Relaxed structures: Si3N4

In Si3N4, one N atom in 16 was replaced by C, O or S. All runs used one cell of 28 atoms, in which the atoms and the lattice relaxed.

Si3N4 (I-43d), relaxed in SCAN (VASP):
{"group": "I-43d", "cell": {"a": 6.434}, "sites": [["N", "16c", 0.0313, 0.4687, 0.5313], ["Si", "12a", 0, 0.25, 0.375]]}

C substituting for N in Si3N4 (I-43d), 1 in 16, spin-polarized, relaxed in PBE (VASP):
{"group": "R3", "cell": {"a": 9.26, "c": 11.168}, "sites": [["C", "3a", 0, 0, 0.7209], ["N", "3a", 0, 0, 0.2169], ["N", "3a", 0, 0, 0.4747], ["N", "3a", 0, 0, 0.9626], ["N", "9b", 0.0159, 0.4755, 0.5111], ["N", "9b", 0.0174, 0.5397, 0.2598], ["N", "9b", 0.0216, 0.543, 0.7605], ["N", "9b", 0.0261, 0.4807, 0.0109], ["Si", "9b", 0.0406, 0.8321, 0.4593], ["Si", "9b", 0.0413, 0.2145, 0.7087], ["Si", "9b", 0.0426, 0.2068, 0.2083], ["Si", "9b", 0.0431, 0.8332, 0.9564]]}

O substituting for N in Si3N4 (I-43d), 1 in 16, relaxed in PBE (VASP):
{"group": "R3", "cell": {"a": 9.217, "c": 11.243}, "sites": [["N", "3a", 0, 0, 0.216], ["N", "3a", 0, 0, 0.4704], ["N", "3a", 0, 0, 0.9645], ["N", "9b", 0.0205, 0.478, 0.5118], ["N", "9b", 0.0214, 0.5428, 0.7608], ["N", "9b", 0.0216, 0.5427, 0.2608], ["N", "9b", 0.0222, 0.4793, 0.0106], ["O", "3a", 0, 0, 0.716], ["Si", "9b", 0.0409, 0.8328, 0.4584], ["Si", "9b", 0.0413, 0.8334, 0.9584], ["Si", "9b", 0.0417, 0.207, 0.208], ["Si", "9b", 0.0428, 0.2169, 0.7089]]}

S substituting for N in Si3N4 (I-43d), 1 in 16, relaxed in PBE (VASP):
{"group": "R3", "cell": {"a": 9.356, "c": 11.313}, "sites": [["N", "3a", 0, 0, 0.2182], ["N", "3a", 0, 0, 0.47], ["N", "3a", 0, 0, 0.9726], ["N", "9b", 0.0098, 0.4698, 0.5127], ["N", "9b", 0.0116, 0.5388, 0.2573], ["N", "9b", 0.021, 0.5439, 0.7608], ["N", "9b", 0.0288, 0.482, 0.0102], ["S", "3a", 0, 0, 0.7268], ["Si", "9b", 0.0405, 0.833, 0.4589], ["Si", "9b", 0.0464, 0.2045, 0.2079], ["Si", "9b", 0.0472, 0.8385, 0.957], ["Si", "9b", 0.0496, 0.2474, 0.7061]]}

S substituting for N in Si3N4 (I-43d), 1 in 16, relaxed in SCAN (VASP):
{"group": "R3", "cell": {"a": 9.279, "c": 11.219}, "sites": [["N", "3a", 0, 0, 0.2182], ["N", "3a", 0, 0, 0.4697], ["N", "3a", 0, 0, 0.9724], ["N", "9b", 0.0098, 0.4698, 0.5128], ["N", "9b", 0.0116, 0.5385, 0.2573], ["N", "9b", 0.0209, 0.5439, 0.7608], ["N", "9b", 0.0286, 0.4818, 0.0102], ["S", "3a", 0, 0, 0.7264], ["Si", "9b", 0.0407, 0.833, 0.4589], ["Si", "9b", 0.0465, 0.2046, 0.2079], ["Si", "9b", 0.047, 0.8383, 0.957], ["Si", "9b", 0.0496, 0.2468, 0.7062]]}
